Orthorhombic Mg2LiCuV2O8 from first principles

This crystal was modelled from MgCuVO4 (Cmcm) by replacing 50% of the Cu by Li in an ordered pattern.

Method
The geometry is from r2SCAN (our DFT code, 500 eV cutoff) under symmetry constraints. Single-point runs followed with the hybrid HSE06 (our DFT code). Values from PBEsol (our DFT code) follow a separate relaxation.

Computing times, on virtual CPUs of a shared AMD EPYC server
Method | k-points | One run
r2SCAN (our DFT code) | 5×5×4 | 71 s on 1 CPU
PBEsol (our DFT code) | 5×5×4 | 43 s on 1 CPU
MS0 (VASP) | 5×5×4 | not given
r2SCAN+D3(BJ)-ATM (our DFT code) | 5×5×4 | 48 s on 1 CPU
HSE06 (our DFT code) | 3×3×2 | 48 s on 1 CPU
DD-r2SCANH (our DFT code) | 3×3×2 | 72 s on 1 CPU
RPA@r2SCAN (VASP) | n/a | not given
One run is the wall time to compute the 14-atom cell from scratch, at fixed geometry with those k-points, plus any analysis of its bands, orbitals and charges, which differs between methods. One run of DD-r2SCANH (our DFT code) leaves out the run for its permittivity. The RPA's time for a cell covers about twenty starts of its program, on the primitive cell and several k-meshes, which count as one run.

Properties
Band gap (eV): r2SCAN gives 1.41, HSE06 gives 2.72, PBEsol gives 1.38
Formation energy (eV/atom): r2SCAN gives −2.507, PBEsol gives −2.339
Volume per atom (Å³): r2SCAN gives 10.83, PBEsol gives 10.79
Mean static permittivity: r2SCAN gives 10.0, PBEsol gives 10.2
Bulk modulus (GPa): PBEsol gives 115
Harmonic-mean electron mass (m_e): r2SCAN gives 3.795, PBEsol gives 3.779

In r2SCAN the gap is indirect; the valence edge is mainly Cu d; the conduction edge is mainly V d.

Stability
At 0 K, r2SCAN finds no imaginary vibration at the zone centre. The RPA's numerical error is about 5 meV per atom in a crystal with a clear gap and 15 in one without, or at times three times that, so it doesn't resolve smaller differences. In RPA@r2SCAN (VASP), at the r2SCAN geometry, this crystal's formation energy from the elements is −2.420 eV/atom, and its energy of mixing from MgCuVO4 and MgLiVO4 in the Cmcm structure is 4.3 meV/atom.

Structure
The crystal is orthorhombic (Amm2). Its primitive cell in fractional coordinates:
a, b, c = 5.148, 5.148, 6.231 Å; α, β, γ = 90°, 90°, 113.3°
O 0.7578 0.2422 0.029
O 0.2399 0.7601 0.9693
O 0.2399 0.7601 0.5307
O 0.7578 0.2422 0.471
O 0.2349 0.2743 0.75
O 0.7746 0.7281 0.25
O 0.2719 0.2254 0.25
O 0.7257 0.7651 0.75
Mg 0.9989 0.0011 0.5001
Mg 0.9989 0.0011 0.9999
V 0.3563 0.6437 0.75
V 0.6456 0.3544 0.25
Li 0.6626 0.3374 0.75
Cu 0.3354 0.6646 0.25